Rb2ScGaBr6 (R-3)

The starting structure is a calculated one from the Open Quantum Materials Database.

How was it computed?
Our DFT code relaxed the cell in r2SCAN, with our DFT code's soft PAW datasets, plane waves to 500 eV, Gaussian smearing of 0.02 eV. A copy was also relaxed with the hybrid HSE06 (our DFT code) and PBEsol (our DFT code).

Computing times, on virtual CPUs of a shared AMD EPYC server
Method | k-points | One run
r2SCAN (our DFT code) | 4×4×4 | 42 s on 1 CPU
PBEsol (our DFT code) | 4×4×4 | 24 s on 1 CPU
revTPSS (VASP) | 4×4×4 | not given
DD-r2SCANH (VASP) | 3×3×3 | not given
HSE06 (our DFT code) | 2×2×2 | 42 s on 1 CPU
One run is the wall time to compute the 10-atom cell from scratch, at fixed geometry with those k-points, plus any analysis of its bands, orbitals and charges, which differs between methods. One run of DD-r2SCANH (VASP) leaves out the run for its permittivity. Semilocal runs correct the energies, forces and stresses of HSE06 (our DFT code) for a coarse k-mesh, and a single run's time leaves them out.

The formation energy's elemental references include the Br2 molecule. The HSE06 k-mesh is coarse, which can put its gap about 0.05 eV off.

Where are the atoms?
data_Rb2ScGaBr6
_symmetry_space_group_name_H-M 'R-3'
_symmetry_Int_Tables_number 148
_cell_length_a 8.04
_cell_length_b 8.04
_cell_length_c 18.592
_cell_angle_alpha 90
_cell_angle_beta 90
_cell_angle_gamma 120
loop_
_atom_site_label
_atom_site_fract_x
_atom_site_fract_y
_atom_site_fract_z
Sc1 0 0 0
Ga1 0 0 0.5
Br1 0.0838 0.3032 0.0817
Rb1 0 0 0.2471

Sc has 6 Br at 2.66 Å; Ga has 6 Br at 3.03 Å.

What does the calculation predict?
Property | r2SCAN | HSE06 | PBEsol
Band gap (eV) | 2.76 | 3.71 | 2.31
Formation energy (eV/atom) | −1.826 | −1.721 | −1.646
Volume per atom (Å³) | 34.69 | 35.66 | 33.32
Mean static permittivity | 17.9 | n/a | 16.9
Long-wavelength refractive index | 1.91 | n/a | 2.03
Highest TO phonon at Γ (cm⁻¹) | 225 | 225 | 225

In r2SCAN the gap is direct; the valence edge is mainly Br p and Ga s; the conduction edge is mainly Sc d. The hybrid DD-r2SCANH in the program VASP disagrees on the band gap, giving 4.67 eV.

What is known of its stability?
At 0 K, r2SCAN finds no imaginary vibration at the zone centre, though PBEsol finds it unstable against strain.